Relaxed structures: SiC

Biaxial strain was applied to SiC in the (10-10) plane. Positive strain is tensile. The atoms and the rest of the lattice relaxed, so that the only stress is the imposed one.

SiC (R3m), -2.4% biaxial strain in the (10-10) plane, relaxed in r2SCAN (VASP):
{"group": "Cm", "cell": {"a": 5.373, "b": 3.004, "c": 27.082, "beta": 93.74}, "sites": [["C", "2a", 0.0237, 0, 0.0684], ["C", "2a", 0.0466, 0.5, 0.6142], ["C", "2a", 0.0833, 0, 0.2502], ["C", "2a", 0.1203, 0.5, 0.8869], ["C", "2a", 0.143, 0, 0.4322], ["C", "2a", 0.2256, 0.5, 0.1596], ["C", "2a", 0.2623, 0, 0.7957], ["C", "2a", 0.322, 0, 0.9776], ["C", "2a", 0.3447, 0.5, 0.523], ["C", "2a", 0.4044, 0.5, 0.7049], ["C", "2a", 0.4413, 0, 0.3414], ["Si", "2a", 0.0216, 0.5, 0.5455], ["Si", "2a", 0.0632, 0, 0.1818], ["Si", "2a", 0.1002, 0.5, 0.8182], ["Si", "2a", 0.1182, 0, 0.3637], ["Si", "2a", 0.2006, 0.5, 0.0909], ["Si", "2a", 0.2422, 0, 0.7272], ["Si", "2a", 0.2972, 0, 0.9091], ["Si", "2a", 0.3199, 0.5, 0.4545], ["Si", "2a", 0.3842, 0.5, 0.6364], ["Si", "2a", 0.4212, 0, 0.2728], ["Si", "2a", 0.4989, 0.5, 0.9999]]}

SiC (R3m), -2.4% biaxial strain in the (10-10) plane, relaxed in PBEsol (VASP):
{"group": "Cm", "cell": {"a": 5.384, "b": 3.007, "c": 27.103, "beta": 93.74}, "sites": [["C", "2a", 0.0592, 0.5, 0.6585], ["C", "2a", 0.0953, 0, 0.2951], ["C", "2a", 0.1551, 0, 0.477], ["C", "2a", 0.1783, 0.5, 0.0224], ["C", "2a", 0.2379, 0.5, 0.2043], ["C", "2a", 0.2739, 0, 0.8404], ["C", "2a", 0.3571, 0.5, 0.5678], ["C", "2a", 0.3804, 0, 0.1131], ["C", "2a", 0.4166, 0.5, 0.7497], ["C", "2a", 0.4527, 0, 0.3858], ["C", "2a", 0.4763, 0.5, 0.9316], ["Si", "2a", 0.0011, 0, 0.0002], ["Si", "2a", 0.0791, 0.5, 0.7273], ["Si", "2a", 0.1155, 0, 0.3637], ["Si", "2a", 0.1799, 0, 0.5456], ["Si", "2a", 0.2032, 0.5, 0.091], ["Si", "2a", 0.2579, 0.5, 0.2729], ["Si", "2a", 0.2991, 0, 0.9092], ["Si", "2a", 0.3819, 0.5, 0.6364], ["Si", "2a", 0.4004, 0, 0.1819], ["Si", "2a", 0.4367, 0.5, 0.8183], ["Si", "2a", 0.4778, 0, 0.4546]]}

SiC (R3m), -1.2% biaxial strain in the (10-10) plane, relaxed in r2SCAN (VASP):
{"group": "Cm", "cell": {"a": 5.351, "b": 3.041, "c": 27.414, "beta": 93.7}, "sites": [["C", "2a", 0.0232, 0, 0.0683], ["C", "2a", 0.0421, 0.5, 0.6141], ["C", "2a", 0.0833, 0, 0.2502], ["C", "2a", 0.1247, 0.5, 0.8868], ["C", "2a", 0.1435, 0, 0.4321], ["C", "2a", 0.2226, 0.5, 0.1595], ["C", "2a", 0.2638, 0, 0.7956], ["C", "2a", 0.324, 0, 0.9775], ["C", "2a", 0.3427, 0.5, 0.5229], ["C", "2a", 0.4029, 0.5, 0.7048], ["C", "2a", 0.4443, 0, 0.3414], ["Si", "2a", 0.0183, 0.5, 0.5455], ["Si", "2a", 0.0619, 0, 0.1819], ["Si", "2a", 0.1033, 0.5, 0.8182], ["Si", "2a", 0.1198, 0, 0.3638], ["Si", "2a", 0.1987, 0.5, 0.0909], ["Si", "2a", 0.2423, 0, 0.7273], ["Si", "2a", 0.3003, 0, 0.9092], ["Si", "2a", 0.319, 0.5, 0.4546], ["Si", "2a", 0.3814, 0.5, 0.6365], ["Si", "2a", 0.4228, 0, 0.2728], ["Si", "2a", 0.4995, 0.5, 0]]}

SiC (R3m), -1.2% biaxial strain in the (10-10) plane, relaxed in PBEsol (VASP):
{"group": "Cm", "cell": {"a": 5.359, "b": 3.044, "c": 27.435, "beta": 93.7}, "sites": [["C", "2a", 0.0232, 0, 0.0683], ["C", "2a", 0.0425, 0.5, 0.6141], ["C", "2a", 0.0834, 0, 0.2502], ["C", "2a", 0.1244, 0.5, 0.8868], ["C", "2a", 0.1435, 0, 0.4321], ["C", "2a", 0.2228, 0.5, 0.1595], ["C", "2a", 0.2637, 0, 0.7956], ["C", "2a", 0.3238, 0, 0.9775], ["C", "2a", 0.3429, 0.5, 0.5229], ["C", "2a", 0.4031, 0.5, 0.7048], ["C", "2a", 0.4441, 0, 0.3414], ["Si", "2a", 0.0186, 0.5, 0.5455], ["Si", "2a", 0.0619, 0, 0.1818], ["Si", "2a", 0.103, 0.5, 0.8182], ["Si", "2a", 0.1197, 0, 0.3637], ["Si", "2a", 0.1989, 0.5, 0.0909], ["Si", "2a", 0.2423, 0, 0.7272], ["Si", "2a", 0.3, 0, 0.9091], ["Si", "2a", 0.3191, 0.5, 0.4545], ["Si", "2a", 0.3816, 0.5, 0.6364], ["Si", "2a", 0.4226, 0, 0.2728], ["Si", "2a", 0.4994, 0.5, 0]]}

SiC (R3m), +1.2% biaxial strain in the (10-10) plane, relaxed in r2SCAN (VASP):
{"group": "Cm", "cell": {"a": 5.312, "b": 3.115, "c": 28.078, "beta": 93.64}, "sites": [["C", "2a", 0.0224, 0, 0.0682], ["C", "2a", 0.0342, 0.5, 0.6139], ["C", "2a", 0.0834, 0, 0.25], ["C", "2a", 0.1327, 0.5, 0.8866], ["C", "2a", 0.1444, 0, 0.432], ["C", "2a", 0.2173, 0.5, 0.1593], ["C", "2a", 0.2664, 0, 0.7955], ["C", "2a", 0.3275, 0, 0.9774], ["C", "2a", 0.3393, 0.5, 0.5228], ["C", "2a", 0.4003, 0.5, 0.7047], ["C", "2a", 0.4496, 0, 0.3412], ["Si", "2a", 0.0006, 0, 0.0001], ["Si", "2a", 0.0124, 0.5, 0.5456], ["Si", "2a", 0.0595, 0, 0.182], ["Si", "2a", 0.1087, 0.5, 0.8183], ["Si", "2a", 0.1226, 0, 0.3639], ["Si", "2a", 0.1955, 0.5, 0.0911], ["Si", "2a", 0.2425, 0, 0.7274], ["Si", "2a", 0.3057, 0, 0.9093], ["Si", "2a", 0.3175, 0.5, 0.4547], ["Si", "2a", 0.3765, 0.5, 0.6366], ["Si", "2a", 0.4256, 0, 0.2729]]}

SiC (R3m), +1.2% biaxial strain in the (10-10) plane, relaxed in PBEsol (VASP):
{"group": "Cm", "cell": {"a": 5.314, "b": 3.117, "c": 28.1, "beta": 93.64}, "sites": [["C", "2a", 0.0224, 0, 0.0682], ["C", "2a", 0.0338, 0.5, 0.6139], ["C", "2a", 0.0833, 0, 0.25], ["C", "2a", 0.1331, 0.5, 0.8866], ["C", "2a", 0.1445, 0, 0.4319], ["C", "2a", 0.217, 0.5, 0.1593], ["C", "2a", 0.2665, 0, 0.7955], ["C", "2a", 0.3277, 0, 0.9774], ["C", "2a", 0.3391, 0.5, 0.5228], ["C", "2a", 0.4002, 0.5, 0.7047], ["C", "2a", 0.4499, 0, 0.3412], ["Si", "2a", 0.0006, 0, 0.0001], ["Si", "2a", 0.0121, 0.5, 0.5457], ["Si", "2a", 0.0594, 0, 0.182], ["Si", "2a", 0.109, 0.5, 0.8184], ["Si", "2a", 0.1227, 0, 0.3639], ["Si", "2a", 0.1953, 0.5, 0.0911], ["Si", "2a", 0.2426, 0, 0.7274], ["Si", "2a", 0.3059, 0, 0.9093], ["Si", "2a", 0.3174, 0.5, 0.4547], ["Si", "2a", 0.3762, 0.5, 0.6366], ["Si", "2a", 0.4258, 0, 0.273]]}

SiC (R3m), +2.4% biaxial strain in the (10-10) plane, relaxed in r2SCAN (VASP):
{"group": "Cm", "cell": {"a": 5.295, "b": 3.151, "c": 28.41, "beta": 93.61}, "sites": [["C", "2a", 0.022, 0, 0.0681], ["C", "2a", 0.0308, 0.5, 0.6139], ["C", "2a", 0.0833, 0, 0.25], ["C", "2a", 0.1362, 0.5, 0.8866], ["C", "2a", 0.1449, 0, 0.4319], ["C", "2a", 0.2149, 0.5, 0.1593], ["C", "2a", 0.2675, 0, 0.7954], ["C", "2a", 0.3291, 0, 0.9773], ["C", "2a", 0.3378, 0.5, 0.5227], ["C", "2a", 0.3991, 0.5, 0.7046], ["C", "2a", 0.452, 0, 0.3412], ["Si", "2a", 0.0011, 0, 0.0001], ["Si", "2a", 0.0099, 0.5, 0.5457], ["Si", "2a", 0.0584, 0, 0.182], ["Si", "2a", 0.1109, 0.5, 0.8184], ["Si", "2a", 0.1239, 0, 0.3639], ["Si", "2a", 0.1941, 0.5, 0.0911], ["Si", "2a", 0.2425, 0, 0.7274], ["Si", "2a", 0.3081, 0, 0.9093], ["Si", "2a", 0.3169, 0.5, 0.4547], ["Si", "2a", 0.3742, 0.5, 0.6366], ["Si", "2a", 0.4268, 0, 0.273]]}

SiC (R3m), +2.4% biaxial strain in the (10-10) plane, relaxed in PBEsol (VASP):
{"group": "Cm", "cell": {"a": 5.294, "b": 3.154, "c": 28.432, "beta": 93.61}, "sites": [["C", "2a", 0.022, 0, 0.0681], ["C", "2a", 0.03, 0.5, 0.6139], ["C", "2a", 0.0833, 0, 0.25], ["C", "2a", 0.1369, 0.5, 0.8866], ["C", "2a", 0.145, 0, 0.4319], ["C", "2a", 0.2145, 0.5, 0.1593], ["C", "2a", 0.2677, 0, 0.7954], ["C", "2a", 0.3294, 0, 0.9773], ["C", "2a", 0.3376, 0.5, 0.5227], ["C", "2a", 0.3989, 0.5, 0.7046], ["C", "2a", 0.4524, 0, 0.3412], ["Si", "2a", 0.0011, 0, 0.0002], ["Si", "2a", 0.0093, 0.5, 0.5457], ["Si", "2a", 0.0583, 0, 0.1821], ["Si", "2a", 0.1115, 0.5, 0.8184], ["Si", "2a", 0.124, 0, 0.364], ["Si", "2a", 0.1937, 0.5, 0.0911], ["Si", "2a", 0.2427, 0, 0.7275], ["Si", "2a", 0.3085, 0, 0.9094], ["Si", "2a", 0.3166, 0.5, 0.4548], ["Si", "2a", 0.3739, 0.5, 0.6367], ["Si", "2a", 0.4271, 0, 0.273]]}

SiC (R3m), +2.4% biaxial strain in the (10-10) plane, other dimensions held, relaxed in r2SCAN (VASP):
{"group": "Cm", "cell": {"a": 5.331, "b": 3.151, "c": 28.409, "beta": 93.59}, "sites": [["C", "2a", 0.0222, 0, 0.0681], ["C", "2a", 0.0325, 0.5, 0.6139], ["C", "2a", 0.0834, 0, 0.25], ["C", "2a", 0.1344, 0.5, 0.8866], ["C", "2a", 0.1447, 0, 0.432], ["C", "2a", 0.2161, 0.5, 0.1593], ["C", "2a", 0.2669, 0, 0.7954], ["C", "2a", 0.3283, 0, 0.9774], ["C", "2a", 0.3386, 0.5, 0.5227], ["C", "2a", 0.3997, 0.5, 0.7047], ["C", "2a", 0.4508, 0, 0.3412], ["Si", "2a", 0.0008, 0, 0.0001], ["Si", "2a", 0.0112, 0.5, 0.5456], ["Si", "2a", 0.0589, 0, 0.182], ["Si", "2a", 0.1097, 0.5, 0.8183], ["Si", "2a", 0.1233, 0, 0.3639], ["Si", "2a", 0.1948, 0.5, 0.0911], ["Si", "2a", 0.2425, 0, 0.7274], ["Si", "2a", 0.3069, 0, 0.9093], ["Si", "2a", 0.3172, 0.5, 0.4547], ["Si", "2a", 0.3753, 0.5, 0.6366], ["Si", "2a", 0.4261, 0, 0.2729]]}

SiC (R3m), +2.4% biaxial strain in the (10-10) plane, other dimensions held, relaxed in PBEsol (VASP):
{"group": "Cm", "cell": {"a": 5.336, "b": 3.154, "c": 28.431, "beta": 93.59}, "sites": [["C", "2a", 0.0222, 0, 0.0681], ["C", "2a", 0.0322, 0.5, 0.6139], ["C", "2a", 0.0833, 0, 0.25], ["C", "2a", 0.1347, 0.5, 0.8866], ["C", "2a", 0.1447, 0, 0.4319], ["C", "2a", 0.2159, 0.5, 0.1593], ["C", "2a", 0.267, 0, 0.7954], ["C", "2a", 0.3285, 0, 0.9773], ["C", "2a", 0.3385, 0.5, 0.5227], ["C", "2a", 0.3996, 0.5, 0.7046], ["C", "2a", 0.451, 0, 0.3412], ["Si", "2a", 0.0008, 0, 0.0001], ["Si", "2a", 0.0109, 0.5, 0.5457], ["Si", "2a", 0.0589, 0, 0.182], ["Si", "2a", 0.11, 0.5, 0.8184], ["Si", "2a", 0.1233, 0, 0.3639], ["Si", "2a", 0.1946, 0.5, 0.0911], ["Si", "2a", 0.2426, 0, 0.7274], ["Si", "2a", 0.307, 0, 0.9093], ["Si", "2a", 0.3171, 0.5, 0.4547], ["Si", "2a", 0.3752, 0.5, 0.6366], ["Si", "2a", 0.4263, 0, 0.273]]}
